In3AlSb2Te6 (C2/m)

In3AlSb2Te6 was derived from InSbTe2 (R-3m) by replacing 33.3% of the Sb by Al in an ordered pattern.

Method
PBEsol: plane-wave DFT (our DFT code), gave the structure
HSE06: hybrid DFT (our DFT code), relaxed for itself
SevenNet-0: machine-learned potential, relaxed for itself

Computing times, on virtual CPUs of a shared Intel Xeon server
Method | k-points | One run
PBEsol (our DFT code) | 5×5×5 | 3.2 min on 2 CPUs
r2SCAN (our DFT code) | 5×5×5 | 2.5 min on 2 CPUs
HSEsol (our DFT code) | 5×5×5 | 3.7 min on 8 CPUs
HSE06 (our DFT code) | 5×5×5 | 3.2 min on 12 CPUs
SevenNet-0 | n/a | under 1 s on 1 CPU
One run is the wall time to compute the 12-atom cell from scratch, at fixed geometry with those k-points, plus any analysis of its bands, orbitals and charges, which differs between methods.

Structure
The crystal is monoclinic (C2/m). Its primitive cell in extended XYZ format, in Å:
12
Lattice="6.4965 -3.7508 -0.0153 6.5083 3.7712 -0.0077 -2.1786 1.2578 7.2753" pbc="T T T"
In 0 0 0
In 4.37 0.068 -0.008
In 8.635 -0.047 -0.015
Al 2.159 -1.246 3.63
Sb 6.485 -1.255 3.622
Sb 4.341 2.533 3.63
Te 0.123 -0.071 5.315
Te 4.193 -0.064 5.289
Te 8.66 0.172 5.281
Te 6.634 1.342 1.964
Te 4.195 -2.422 1.945
Te 2.166 1.106 1.971

Stability
At 0 K, PBEsol finds no imaginary vibration at the zone centre. Its PBEsol energy of mixing from InSbTe2 and InAlTe2 in the R-3m structure is +10 meV/atom.

Properties
Property | Method and value
Formation energy (eV/atom) | PBEsol gives −0.199, HSE06 gives −0.234, SevenNet-0 gives −0.245
Volume per atom (Å³) | PBEsol gives 29.63, HSE06 gives 31.33, SevenNet-0 gives 32.40
Bulk modulus (GPa) | SevenNet-0 gives 30
Shear modulus (GPa) | SevenNet-0 gives 14
Debye temperature from elasticity (K) | SevenNet-0 gives 163

It has no band gap in PBEsol. It has none in HSEsol or HSE06 either. GAM in the program VASP disagrees on the volume per atom, giving 35.53 Å³.